In4PbGe3Te4 (Cm)

In4PbGe3Te4 was built from InGeTe (R-3m) by replacing 25% of the Ge by Pb in an ordered pattern.

r2SCAN+rVV10: meta-GGA DFT, gave the structure
rVV10: plane-wave DFT, relaxed for itself

Computing times, on virtual CPUs of a shared AMD EPYC server
Method | k-points | One run
r2SCAN+rVV10 | 7×5×7 | 4.5 min on 2 CPUs
rVV10 | 7×5×7 | 3.5 min on 2 CPUs
HSE06 | 7×5×7 | 2.1 min on 16 CPUs
One run is the wall time to compute the 12-atom cell from scratch, at fixed geometry with those k-points, plus any analysis of its bands, orbitals and charges, which differs between methods.

The crystal is monoclinic, Cm (No. 8), with a = 24.794 Å, b = 4.283 Å, c = 7.434 Å, β = 95.5°. Its sites are Pb 2a (0.2658, 0, 0.088); Ge 2a (0.7647, 0, 0.588), 2a (0.7303, 0, 0.890), 2a (0.2323, 0, 0.429); In 2a (0.3807, 0, 0.127), 2a (0.8719, 0, 0.623), 2a (0.6245, 0, 0.867), 2a (0.1262, 0, 0.385); Te 2a (0.0660, 0, 0.691), 2a (0.5728, 0, 0.192), 2a (0.9342, 0, 0.318), 2a (0.4306, 0, 0.801).

Property | r2SCAN+rVV10 | rVV10
Formation energy (eV/atom) | −0.231 | −0.134
Volume per atom (Å³) | 32.74 | 34.47
Bulk modulus (GPa) | n/a | 28
Shear modulus (GPa) | n/a | 14

It has no band gap in r2SCAN+rVV10.

At 0 K, r2SCAN+rVV10 finds no imaginary vibration at the zone centre.